TlAlW2O8 (P-3m1)

This crystal was modelled from InAlW2O8 (P-3m1) by replacing In by Tl.

The geometry is from HSE06 (VASP, 520 eV cutoff) under symmetry constraints. Single-point runs followed with rSCAN (GPAW). Values from r2SCAN (VASP) and the machine-learned potential MACE-MPA-0 follow a separate relaxation.

Computing times, on virtual CPUs of a shared Intel Xeon server
Method | k-points | One run
HSE06 (VASP) | 2×2×2 | not given
r2SCAN (VASP) | 5×5×4 | not given
rSCAN (GPAW) | 5×5×4 | 18 min on 8 CPUs
PBEsol0 (VASP) | 3×3×2 | not given
HSE06+BSE (VASP) | 4×4×3 | not given
MACE-MPA-0 | n/a | under 1 s on 1 CPU
One run is the wall time to compute the 12-atom cell from scratch, at fixed geometry with those k-points, plus any analysis of its bands, orbitals and charges, which differs between methods. Semilocal runs correct the energies, forces and stresses of HSE06 (VASP) for a coarse k-mesh, and a single run's time leaves them out. The time of a method with +BSE in its name includes its semilocal bands and screening, but not the run whose gap it borrows.

Spin-orbit coupling is left out of the properties listed below, though the crystal holds Tl and W. Optical values are for the mean permittivity over polarisations, from direct transitions, broadened by 0.1 eV or more, and lack excitons, local fields and phonons. They have a k-mesh of their own (8×8×6), which can leave them a few per cent off. For HSE06 they come from its own bands, often on a coarser mesh. The onset of absorption is not the band gap. In tests on known crystals, it was typically 23% too low in PBEsol and 8% too low in r2SCAN, but 9% too high with the hybrid HSE06. In tests on transparent crystals, the index at 589 nm was typically 11% too high in PBEsol and 6% too high in r2SCAN, and 3 or 4% off with the hybrid HSE06. The HSE06 k-mesh is coarse, which can put its gap about 0.1 eV off.

data_TlAlW2O8
_symmetry_space_group_name_H-M 'P-3m1'
_symmetry_Int_Tables_number 164
_cell_length_a 5.585
_cell_length_b 5.585
_cell_length_c 7.68
_cell_angle_alpha 90
_cell_angle_beta 90
_cell_angle_gamma 120
loop_
_atom_site_label
_atom_site_fract_x
_atom_site_fract_y
_atom_site_fract_z
O1 0.3333 0.6667 0.0569
O2 0.1581 0.3161 0.3559
Al1 0 0 0.5
Tl1 0 0 0
W1 0.3333 0.6667 0.2836

Property | HSE06 | r2SCAN | MACE-MPA-0 | rSCAN
Band gap (eV) | 6.29 | 5.04 | n/a | 5.15
Formation energy (eV/atom) | −2.215 | −2.369 | n/a | n/a
Volume per atom (Å³) | 17.29 | 16.57 | 17.54 | n/a
Onset of strong absorption (10 per μm), in eV | 6.41 | 5.15 | n/a | n/a
Reflectance at 589 nm (%) | 8.4 | 10.9 | n/a | n/a
Refractive index at 589 nm | 1.82 | 1.99 | n/a | n/a

In HSE06 the gap is nearly direct; the valence edge is mainly O p; the conduction edge is mainly W d. Excitons were added by the Bethe-Salpeter equation (HSE06+BSE, in VASP), on r2SCAN bands moved rigidly to the gap of HSE06. In tests, such excitons' binding energies lay 10 to 90% above those of published calculations. The ions are held still. In a polar crystal their screening weakens the real binding, at times severalfold if it is well under 1 eV. The equation's k-mesh and limited bands can put its refractive index 5% off, or 10% near the absorption edge. HSE06's gap is often 1 to 3 eV too narrow in a wide-gap crystal, and about 1 eV in a thin film, which puts the excitons too low by as much, and an index up to 15% too high. In HSE06+BSE, the lowest direct exciton's binding energy is 2.52 eV, the lowest bright exciton's energy is 4.23 eV, the onset of strong absorption is 5.05 eV and the mean refractive index at 589 nm is 1.86. The binding energy counts from the smallest direct gap, and that exciton is dark or weak.

At 0 K, PBEsol in the program VASP finds no imaginary vibration at the zone centre.